Relaxed structures: Hf2TaVS4Se4

In Hf2TaVS4Se4, every V atom was replaced by Nb, Mo, W or Re. Each began in the structure of Hf2TaVS4Se4, and the atoms and the lattice relaxed within its symmetry.

Hf2TaVS4Se4 (C2/m), spin-polarized, relaxed in r2SCAN+rVV10:
{"group": "C2/m", "cell": {"a": 12.07, "b": 7.168, "c": 8.597, "beta": 133.86}, "sites": [["Hf", "4e", 0.25, 0.25, 0], ["S", "8j", 0.0335, 0.2527, 0.3381], ["Se", "4i", 0.2034, 0, 0.1776], ["Se", "4i", 0.2084, 0.5, 0.1808], ["Ta", "2d", 0, 0.5, 0.5], ["V", "2c", 0, 0, 0.5]]}

Hf2TaNbS4Se4 (C2/m), relaxed in rVV10:
{"group": "C2/m", "cell": {"a": 12.198, "b": 7.167, "c": 8.644, "beta": 133.87}, "sites": [["Hf", "4e", 0.25, 0.25, 0], ["Nb", "2c", 0, 0, 0.5], ["S", "8j", 0.0366, 0.2524, 0.3341], ["Se", "4i", 0.2007, 0.5, 0.1775], ["Se", "4i", 0.2018, 0, 0.1795], ["Ta", "2d", 0, 0.5, 0.5]]}

Hf2TaNbS4Se4 (C2/m), relaxed in r2SCAN+rVV10:
{"group": "C2/m", "cell": {"a": 12.192, "b": 7.086, "c": 8.606, "beta": 134.26}, "sites": [["Hf", "4e", 0.25, 0.25, 0], ["Nb", "2c", 0, 0, 0.5], ["S", "8j", 0.0355, 0.2526, 0.3348], ["Se", "4i", 0.2028, 0.5, 0.1766], ["Se", "4i", 0.2041, 0, 0.1789], ["Ta", "2d", 0, 0.5, 0.5]]}

Hf2TaNbS4Se4 (C2/m), relaxed in HSE06+D3(BJ):
{"group": "C2/m", "cell": {"a": 11.702, "b": 6.957, "c": 8.376, "beta": 133.67}, "sites": [["Hf", "4e", 0.25, 0.25, 0], ["Nb", "2c", 0, 0, 0.5], ["S", "8j", 0.0426, 0.2517, 0.3364], ["Se", "4i", 0.1971, 0.5, 0.1779], ["Se", "4i", 0.1978, 0, 0.1792], ["Ta", "2d", 0, 0.5, 0.5]]}

Hf2TaMoS4Se4 (C2/m), spin-polarized, not the ground state, relaxed in rVV10:
{"group": "C2/m", "cell": {"a": 12.137, "b": 7.189, "c": 8.634, "beta": 133.72}, "sites": [["Hf", "4e", 0.25, 0.25, 0], ["Mo", "2c", 0, 0, 0.5], ["S", "8j", 0.0364, 0.2525, 0.336], ["Se", "4i", 0.2012, 0.5, 0.1774], ["Se", "4i", 0.2012, 0, 0.1788], ["Ta", "2d", 0, 0.5, 0.5]]}

Hf2TaMoS4Se4 (C2/m), spin-polarized, not the ground state, relaxed in r2SCAN+rVV10:
{"group": "C2/m", "cell": {"a": 12.111, "b": 7.177, "c": 8.607, "beta": 133.81}, "sites": [["Hf", "4e", 0.25, 0.25, 0], ["Mo", "2c", 0, 0, 0.5], ["S", "8j", 0.0343, 0.2551, 0.3364], ["Se", "4i", 0.2031, 0.5, 0.1741], ["Se", "4i", 0.2045, 0, 0.1783], ["Ta", "2d", 0, 0.5, 0.5]]}

Hf2TaMoS4Se4 (C2/m), spin-polarized, not the ground state, relaxed in HSE06+D3(BJ):
{"group": "C2/m", "cell": {"a": 11.639, "b": 7.087, "c": 8.403, "beta": 133.08}, "sites": [["Hf", "4e", 0.25, 0.25, 0], ["Mo", "2c", 0, 0, 0.5], ["S", "8j", 0.0403, 0.2552, 0.3378], ["Se", "4i", 0.1975, 0.5, 0.174], ["Se", "4i", 0.1991, 0, 0.1789], ["Ta", "2d", 0, 0.5, 0.5]]}

Hf2TaWS4Se4 (C2/m), relaxed in rVV10:
{"group": "C2/m", "cell": {"a": 12.227, "b": 7.08, "c": 8.63, "beta": 134.37}, "sites": [["Hf", "4e", 0.25, 0.25, 0], ["S", "8j", 0.0381, 0.2478, 0.3371], ["Se", "4i", 0.2007, 0, 0.179], ["Se", "4i", 0.2023, 0.5, 0.1812], ["Ta", "2d", 0, 0.5, 0.5], ["W", "2c", 0, 0, 0.5]]}

Hf2TaWS4Se4 (C2/m), relaxed in r2SCAN+rVV10:
{"group": "C2/m", "cell": {"a": 12.196, "b": 6.992, "c": 8.586, "beta": 134.67}, "sites": [["Hf", "4e", 0.25, 0.25, 0], ["S", "8j", 0.0371, 0.2523, 0.2362], ["Se", "4i", 0.2029, 0.5, 0.7273], ["Se", "4i", 0.2047, 0, 0.7285], ["Ta", "2a", 0, 0, 0], ["W", "2b", 0, 0.5, 0]]}

Hf2TaWS4Se4 (C2/m), relaxed in HSE06+D3(BJ):
{"group": "C2/m", "cell": {"a": 11.718, "b": 6.865, "c": 8.363, "beta": 134.19}, "sites": [["Hf", "4e", 0.25, 0.25, 0], ["S", "8j", 0.0442, 0.2477, 0.3394], ["Se", "4i", 0.1964, 0, 0.1784], ["Se", "4i", 0.1983, 0.5, 0.1811], ["Ta", "2d", 0, 0.5, 0.5], ["W", "2c", 0, 0, 0.5]]}

Hf2TaReS4Se4 (C2/m), unstable to distortion according to a learned potential, relaxed in rVV10:
{"group": "C2/m", "cell": {"a": 12.181, "b": 7.061, "c": 8.606, "beta": 134.29}, "sites": [["Hf", "4e", 0.25, 0.25, 0], ["Re", "2c", 0, 0, 0.5], ["S", "8j", 0.0385, 0.2472, 0.3386], ["Se", "4i", 0.2, 0, 0.1791], ["Se", "4i", 0.202, 0.5, 0.1818], ["Ta", "2d", 0, 0.5, 0.5]]}

Hf2TaReS4Se4 (C2/m), unstable to distortion according to a learned potential, relaxed in r2SCAN+rVV10:
{"group": "C2/m", "cell": {"a": 12.165, "b": 6.971, "c": 8.559, "beta": 134.67}, "sites": [["Hf", "4e", 0.25, 0.25, 0], ["Re", "2c", 0, 0, 0.5], ["S", "8j", 0.0375, 0.2469, 0.3395], ["Se", "4i", 0.2022, 0, 0.1786], ["Se", "4i", 0.2047, 0.5, 0.1818], ["Ta", "2d", 0, 0.5, 0.5]]}

Hf2TaReS4Se4 (C2/m), unstable to distortion according to a learned potential, relaxed in HSE06+D3(BJ):
{"group": "C2/m", "cell": {"a": 11.673, "b": 6.837, "c": 8.334, "beta": 134.08}, "sites": [["Hf", "4e", 0.25, 0.25, 0], ["Re", "2c", 0, 0, 0.5], ["S", "8j", 0.0445, 0.2468, 0.3409], ["Se", "4i", 0.1958, 0, 0.1788], ["Se", "4i", 0.1981, 0.5, 0.1822], ["Ta", "2d", 0, 0.5, 0.5]]}
